Relaxed structures: SrPbSnTiO6

Biaxial strain was applied to SrPbSnTiO6 in the (100) plane. Positive strain is tensile. The atoms and the rest of the lattice relaxed, so that the only stress is the imposed one.

SrPbSnTiO6 (I-4), relaxed in LDA (GPAW):
{"group": "I-4", "cell": {"a": 5.538, "c": 7.971}, "sites": [["O", "4e", 0, 0, 0.2555], ["O", "8g", 0.2026, 0.2859, 0.4987], ["Pb", "2d", 0, 0.5, 0.75], ["Sn", "2a", 0, 0, 0], ["Sr", "2c", 0, 0.5, 0.25], ["Ti", "2b", 0, 0, 0.5]]}

SrPbSnTiO6 (I-4), -1.5% biaxial strain in the (100) plane, relaxed in LDA (GPAW):
{"group": "C2", "cell": {"a": 7.825, "b": 7.852, "c": 5.455, "beta": 134.18}, "sites": [["O", "2a", 0, 0.2559, 0], ["O", "2a", 0, 0.7446, 0], ["O", "4c", 0.2038, 0.4999, 0.9171], ["O", "4c", 0.2179, 0.0026, 0.513], ["Pb", "2b", 0, 0.7455, 0.5], ["Sn", "2a", 0, 0.9996, 0], ["Sr", "2b", 0, 0.25, 0.5], ["Ti", "2a", 0, 0.4995, 0]]}

SrPbSnTiO6 (I-4), -0.75% biaxial strain in the (100) plane, relaxed in LDA (GPAW):
{"group": "C2", "cell": {"a": 7.828, "b": 7.912, "c": 5.496, "beta": 134.59}, "sites": [["O", "2a", 0, 0.2558, 0], ["O", "2a", 0, 0.7445, 0], ["O", "4c", 0.2031, 0.4994, 0.9166], ["O", "4c", 0.216, 0.0021, 0.5123], ["Pb", "2b", 0, 0.7473, 0.5], ["Sn", "2a", 0, 0.9998, 0], ["Sr", "2b", 0, 0.25, 0.5], ["Ti", "2a", 0, 0.4997, 0]]}

SrPbSnTiO6 (I-4), +0.75% biaxial strain in the (100) plane, relaxed in LDA (GPAW):
{"group": "C2", "cell": {"a": 7.836, "b": 8.031, "c": 5.503, "beta": 134.6}, "sites": [["O", "2a", 0, 0.2557, 0], ["O", "2a", 0, 0.7448, 0], ["O", "4c", 0.2015, 0.4996, 0.4893], ["O", "4c", 0.2149, 0.0023, 0.9171], ["Pb", "2b", 0, 0.7467, 0.5], ["Sn", "2a", 0, 0.9997, 0], ["Sr", "2b", 0, 0.2499, 0.5], ["Ti", "2a", 0, 0.4995, 0]]}

SrPbSnTiO6 (I-4), +1.5% biaxial strain in the (100) plane, relaxed in LDA (GPAW):
{"group": "C2", "cell": {"a": 7.838, "b": 8.091, "c": 5.469, "beta": 134.18}, "sites": [["O", "2a", 0, 0.2561, 0], ["O", "2a", 0, 0.7454, 0], ["O", "4c", 0.2007, 0.5008, 0.4902], ["O", "4c", 0.2166, 0.0043, 0.9194], ["Pb", "2b", 0, 0.7415, 0.5], ["Sn", "2a", 0, 0.999, 0], ["Sr", "2b", 0, 0.2494, 0.5], ["Ti", "2a", 0, 0.4985, 0]]}

SrPbSnTiO6 (I-4), +1.5% biaxial strain in the (100) plane, other dimensions held, relaxed in LDA (GPAW):
{"group": "C2", "cell": {"a": 7.891, "b": 8.091, "c": 5.538, "beta": 134.57}, "sites": [["O", "2a", 0, 0.2547, 0], ["O", "2a", 0, 0.7438, 0], ["O", "4c", 0.2023, 0.499, 0.9149], ["O", "4c", 0.2176, 0.9961, 0.5131], ["Pb", "2b", 0, 0.2583, 0.5], ["Sn", "2a", 0, 0.0009, 0], ["Sr", "2b", 0, 0.7508, 0.5], ["Ti", "2a", 0, 0.5013, 0]]}
